Triclinic BeZnGe2Sb3P from first principles

This crystal was modelled from BeZnSi2P4 (I-4) by replacing 75% of the P by Sb in an ordered pattern, then replacing Si by Ge.

The geometry is from r2SCAN (our DFT code, 500 eV cutoff). Single-point runs followed with G0W0@r2SCAN (VASP). Values from PBEsol (our DFT code) follow a separate relaxation.

Computing times, on virtual CPUs of a shared AMD EPYC server
Method | k-points | One run
r2SCAN (our DFT code) | 8×8×10 | 2.6 min on 4 CPUs
r2SCAN (VASP) | 8×8×10 | not given
PBEsol (our DFT code) | 8×8×10 | 3.2 min on 2 CPUs
HISS (our DFT code) | 4×4×5 | 2.2 min on 2 CPUs
HSE06 (our DFT code) | 8×8×10 | 2.4 min on 16 CPUs
G0W0@r2SCAN (VASP) | 2×2×3 | not given
evGW0@r2SCAN (VASP) | 2×2×3 | not given
One run is the wall time to compute the 8-atom cell from scratch, at fixed geometry with those k-points, plus any analysis of its bands, orbitals and charges, which differs between methods.

The G0W0@r2SCAN gap is rough, as its basis and k-mesh aren't fully converged. Spin-orbit coupling is left out of the properties listed below, though the crystal holds Sb. The formation energy's elemental references include orthorhombic P.

Triclinic, P1 (No. 1), with a = 5.808 Å, b = 5.833 Å, c = 7.091 Å, α = 65.9°, β = 66.1°, γ = 89.8°
Be (0.966, 0.014, 0.020)
Ge (0.514, 0.475, 0.009), (0.738, 0.234, 0.489)
Sb (0.116, 0.639, 0.243), (0.348, 0.358, 0.758), (0.891, 0.880, 0.761)
P (0.642, 0.120, 0.240)
Zn (0.285, 0.781, 0.480)

Band gap (eV): r2SCAN gives 0.38, G0W0@r2SCAN gives 0.74, PBEsol gives 0.11
Formation energy (eV/atom): r2SCAN gives −0.061, PBEsol gives 0.002
Volume per atom (Å³): r2SCAN gives 24.59, PBEsol gives 24.21
Harmonic-mean hole mass (m_e): r2SCAN gives 0.13

In r2SCAN the gap is indirect. The self-consistent evGW0@r2SCAN in the program VASP gives a band gap of 0.77 eV.

At 0 K, the machine-learned potential PET-OMat-S finds no imaginary vibration in a supercell of 64 atoms.